Relaxed structures: Re

Films of Re were cut with (0001), (10-10) or (10-11) faces. Each has the bulk's composition, and bare surfaces. The in-plane lattice was held at the bulk's, and all atoms relaxed.

The (0001) surface of Re (P63/mmc), 11.2 Å film, relaxed in PBEsol (SIESTA):
5
Lattice="2.7518 0 0 -1.3759 2.3831 0 0 0 21.9494" pbc="T T F"
Re 1.376 0.794 6.597
Re 0 0 8.713
Re 0 1.589 10.975
Re 0 0 13.237
Re 1.376 0.794 15.352

The (10-10) surface of Re (P63/mmc), 9.6 Å film, relaxed in PBE (VASP):
16
Lattice="2.7754 0 0 0 8.9516 0 0 0 21.8081" pbc="T T F"
Re 0 6.714 6.638
Re 1.388 4.522 7.408
Re 1.388 8.905 7.408
Re 0 2.238 8.054
Re 1.388 6.714 8.906
Re 0 4.484 9.688
Re 0 8.943 9.688
Re 1.388 2.238 10.412
Re 0 6.714 11.396
Re 1.388 0.009 12.12
Re 1.388 4.467 12.12
Re 0 2.238 12.902
Re 1.388 6.714 13.754
Re 0 0.046 14.4
Re 0 4.43 14.4
Re 1.388 2.238 15.17

The (10-10) surface of Re (P63/mmc), 9.6 Å film, relaxed in PBEsol (SIESTA):
16
Lattice="2.7518 0 0 0 8.8798 0 0 0 21.8081" pbc="T T F"
Re 0 6.66 6.675
Re 1.376 4.485 7.433
Re 1.376 8.834 7.433
Re 0 2.22 8.077
Re 1.376 6.66 8.931
Re 0 4.449 9.7
Re 0 8.871 9.7
Re 1.376 2.22 10.418
Re 0 6.66 11.39
Re 1.376 0.009 12.108
Re 1.376 4.431 12.108
Re 0 2.22 12.877
Re 1.376 6.66 13.731
Re 0 0.045 14.375
Re 0 4.394 14.375
Re 1.376 2.22 15.134

The (10-11) surface of Re (P63/mmc), 8.7 Å film, relaxed in PBE (VASP):
15
Lattice="2.7754 0 0 -1.3877 9.2687 0 0 0 20.347" pbc="T T F"
Re 1.388 7.572 6.613
Re 1.388 0.605 6.816
Re 0 2.919 6.95
Re 0 5.626 7.848
Re 0 8.152 8.824
Re 0 1.31 8.996
Re 1.388 3.63 9.152
Re 1.388 6.192 10.173
Re 1.388 8.753 11.194
Re 1.388 1.805 11.351
Re 0 4.231 11.523
Re 0 6.758 12.499
Re 1.388 0.195 13.397
Re 0 2.51 13.531
Re 1.388 4.811 13.734

The (10-11) surface of Re (P63/mmc), 8.7 Å film, relaxed in PBEsol (SIESTA):
15
Lattice="2.7518 0 0 -1.3759 9.194 0 0 0 20.347" pbc="T T F"
Re 1.376 7.513 6.637
Re 1.376 0.61 6.836
Re 0 2.922 6.979
Re 0 5.57 7.862
Re 0 8.09 8.831
Re 0 1.294 9.007
Re 1.376 3.599 9.174
Re 1.376 6.142 10.173
Re 1.376 8.685 11.173
Re 1.376 1.795 11.34
Re 0 4.193 11.516
Re 0 6.713 12.485
Re 1.376 0.168 13.368
Re 0 2.479 13.511
Re 1.376 4.771 13.71
